Crystal record: Sc2BiSbTe6 (Pm)

The starting structure is that of Bi2Te3 (R-3m), with 1/2 of the Bi replaced by Sc and 1/4 of the Bi replaced by Sb in one ordered arrangement.

Method
We optimised the atoms and lattice with plane-wave r2SCAN+D3(BJ) in VASP, keeping the symmetry. We then ran the hybrid HSE06 (VASP) on the result. For comparison we relaxed it with rev-vdW-DF2 (VASP).

Computing times, on virtual CPUs of a shared Intel Xeon server
Method | k-points | One run
r2SCAN+D3(BJ) (VASP) | 4×6×3 | not given
r2SCAN+D3(BJ) (GPAW) | 4×6×3 | 29 min on 8 CPUs
rev-vdW-DF2 (VASP) | 4×6×3 | not given
r2SCAN+rVV10 (VASP) | 4×6×3 | not given
HSE06 (VASP) | 2×3×2 | not given
One run is the wall time to compute the 10-atom cell from scratch, at fixed geometry with those k-points, plus any analysis of its bands, orbitals and charges, which differs between methods.

Spin-orbit coupling is left out of the properties listed below, though the crystal holds Bi, Sb and Te.

Structure
The crystal is monoclinic (Pm). Its primitive cell in fractional coordinates:
a, b, c = 7.313, 4.223, 10.521 Å; α, β, γ = 90°, 103.39°, 90°
Sc 0.3977 0 0.1952
Sc 0.8985 0.5 0.1926
Sb 0.099 0.5 0.8026
Te 0.781 0 0.3404
Te 0.0087 0 0.0187
Te 0.2069 0 0.6396
Te 0.2808 0.5 0.3437
Te 0.5048 0.5 0.021
Te 0.7187 0.5 0.6378
Bi 0.6038 0 0.8086

Properties
Property | Method and value
Band gap (eV) | r2SCAN+D3(BJ) gives 0.81, HSE06 gives 1.06, rev-vdW-DF2 gives 0.48
Formation energy (eV/atom) | r2SCAN+D3(BJ) gives −0.808, rev-vdW-DF2 gives −0.693
Volume per atom (Å³) | r2SCAN+D3(BJ) gives 31.61, rev-vdW-DF2 gives 31.47
Harmonic-mean hole mass (m_e) | r2SCAN+D3(BJ) gives 0.57, rev-vdW-DF2 gives 0.45

In r2SCAN+D3(BJ) the gap is indirect; the valence edge is mainly Te p; the conduction edge is mainly Sc d. LDA in the program GPAW has no result, as it didn't converge within the allowed steps.

Stability
At 0 K, the machine-learned potential PET-OMat-S+D3(BJ) finds no imaginary vibration in a supercell of 80 atoms.